Relaxed structures: Mg3LaAl8

In Mg3LaAl8, every Mg atom was replaced by Ca, Sc or Zn. Each began in the structure of Mg3LaAl8, and the atoms and the lattice relaxed within its symmetry.

Mg3LaAl8 (P3m1), relaxed in PBEsol:
{"group": "P3m1", "cell": {"a": 5.556, "c": 8.726}, "sites": [["Al", "1c", "2/3", "1/3", 0.4422], ["Al", "1c", "2/3", "1/3", 0.9356], ["Al", "3d", 0.0085, 0.5043, 0.1904], ["Al", "3d", 0.3235, 0.1618, 0.6815], ["La", "1a", 0, 0, 0.9991], ["Mg", "1a", 0, 0, 0.3782], ["Mg", "1b", "1/3", "2/3", 0.4988], ["Mg", "1b", "1/3", "2/3", 0.8604]]}

Mg3LaAl8 (P3m1), relaxed in r2SCAN+SOC:
{"group": "P3m1", "cell": {"a": 5.557, "c": 8.76}, "sites": [["Al", "1c", "2/3", "1/3", 0.4423], ["Al", "1c", "2/3", "1/3", 0.9356], ["Al", "3d", 0.0081, 0.5041, 0.1919], ["Al", "3d", 0.324, 0.162, 0.6805], ["La", "1a", 0, 0, 0.9994], ["Mg", "1a", 0, 0, 0.379], ["Mg", "1b", "1/3", "2/3", 0.4988], ["Mg", "1b", "1/3", "2/3", 0.8576]]}

Ca3LaAl8 (P3m1), relaxed in PBEsol:
{"group": "P3m1", "cell": {"a": 5.675, "c": 9.107}, "sites": [["Al", "1c", "2/3", "1/3", 0.4406], ["Al", "1c", "2/3", "1/3", 0.936], ["Al", "3d", 0.008, 0.504, 0.1862], ["Al", "3d", 0.3251, 0.1625, 0.685], ["Ca", "1a", 0, 0, 0.3687], ["Ca", "1b", "1/3", "2/3", 0.5016], ["Ca", "1b", "1/3", "2/3", 0.8668], ["La", "1a", 0, 0, 0.0025]]}

Ca3LaAl8 (P3m1), relaxed in r2SCAN+SOC:
{"group": "P3m1", "cell": {"a": 5.71, "c": 9.159}, "sites": [["Al", "1c", "2/3", "1/3", 0.4408], ["Al", "1c", "2/3", "1/3", 0.9358], ["Al", "3d", 0.0077, 0.5038, 0.1866], ["Al", "3d", 0.3256, 0.1628, 0.6845], ["Ca", "1a", 0, 0, 0.3688], ["Ca", "1b", "1/3", "2/3", 0.5019], ["Ca", "1b", "1/3", "2/3", 0.867], ["La", "1a", 0, 0, 0.0023]]}

Sc3LaAl8 (P3m1), relaxed in PBEsol:
{"group": "P3m1", "cell": {"a": 5.394, "c": 8.999}, "sites": [["Al", "1c", "2/3", "1/3", 0.4397], ["Al", "1c", "2/3", "1/3", 0.9326], ["Al", "3d", 0.0071, 0.5036, 0.1975], ["Al", "3d", 0.326, 0.163, 0.6781], ["La", "1a", 0, 0, 0.0021], ["Sc", "1a", 0, 0, 0.3695], ["Sc", "1b", "1/3", "2/3", 0.501], ["Sc", "1b", "1/3", "2/3", 0.8583]]}

Sc3LaAl8 (P3m1), relaxed in r2SCAN+SOC:
{"group": "P3m1", "cell": {"a": 5.415, "c": 9.068}, "sites": [["Al", "1c", "2/3", "1/3", 0.4397], ["Al", "1c", "2/3", "1/3", 0.9318], ["Al", "3d", 0.0064, 0.5032, 0.1985], ["Al", "3d", 0.3266, 0.1633, 0.6774], ["La", "1a", 0, 0, 0.002], ["Sc", "1a", 0, 0, 0.3701], ["Sc", "1b", "1/3", "2/3", 0.5008], ["Sc", "1b", "1/3", "2/3", 0.8579]]}

Zn3LaAl8 (P3m1), unstable to distortion according to a learned potential, relaxed in PBEsol:
{"group": "P3m1", "cell": {"a": 5.481, "c": 8.539}, "sites": [["Al", "1c", "2/3", "1/3", 0.4449], ["Al", "1c", "2/3", "1/3", 0.9413], ["Al", "3d", 0.0104, 0.5052, 0.2006], ["Al", "3d", 0.3228, 0.1614, 0.6809], ["La", "1a", 0, 0, 0.0019], ["Zn", "1a", 0, 0, 0.3847], ["Zn", "1b", "1/3", "2/3", 0.495], ["Zn", "1b", "1/3", "2/3", 0.8174]]}

Zn3LaAl8 (P3m1), unstable to distortion according to a learned potential, relaxed in r2SCAN+SOC:
{"group": "P3m1", "cell": {"a": 5.467, "c": 8.7}, "sites": [["Al", "1c", "2/3", "1/3", 0.449], ["Al", "1c", "2/3", "1/3", 0.9469], ["Al", "3d", 0.0077, 0.5038, 0.207], ["Al", "3d", 0.3243, 0.1622, 0.6838], ["La", "1a", 0, 0, 0.0052], ["Zn", "1a", 0, 0, 0.3902], ["Zn", "1b", "1/3", "2/3", 0.482], ["Zn", "1b", "1/3", "2/3", 0.7841]]}

Zn3LaAl8 (P3m1), held on the lattice of Mg3LaAl8, relaxed in r2SCAN:
{"group": "P3m1", "cell": {"a": 5.556, "c": 8.763}, "sites": [["Al", "1c", "2/3", "1/3", 0.4509], ["Al", "1c", "2/3", "1/3", 0.9491], ["Al", "3d", 0.0078, 0.5039, 0.208], ["Al", "3d", 0.3239, 0.1619, 0.6858], ["La", "1a", 0, 0, 0.0071], ["Zn", "1a", 0, 0, 0.3931], ["Zn", "1b", "1/3", "2/3", 0.4759], ["Zn", "1b", "1/3", "2/3", 0.7723]]}

Zn3LaAl8 (P3m1), held on the lattice of Mg3LaAl8, relaxed in PBEsol:
{"group": "P3m1", "cell": {"a": 5.556, "c": 8.726}, "sites": [["Al", "1c", "2/3", "1/3", 0.4476], ["Al", "1c", "2/3", "1/3", 0.9441], ["Al", "3d", 0.0095, 0.5048, 0.2032], ["Al", "3d", 0.3232, 0.1616, 0.6834], ["La", "1a", 0, 0, 0.0038], ["Zn", "1a", 0, 0, 0.3873], ["Zn", "1b", "1/3", "2/3", 0.4875], ["Zn", "1b", "1/3", "2/3", 0.7997]]}

Zn3LaAl8 (P3m1), held on the lattice of Mg3LaAl8, relaxed in r2SCAN+SOC:
{"group": "P3m1", "cell": {"a": 5.557, "c": 8.759}, "sites": [["Al", "1c", "2/3", "1/3", 0.451], ["Al", "1c", "2/3", "1/3", 0.9492], ["Al", "3d", 0.0078, 0.5039, 0.208], ["Al", "3d", 0.3238, 0.1619, 0.6859], ["La", "1a", 0, 0, 0.0071], ["Zn", "1a", 0, 0, 0.393], ["Zn", "1b", "1/3", "2/3", 0.4757], ["Zn", "1b", "1/3", "2/3", 0.7721]]}
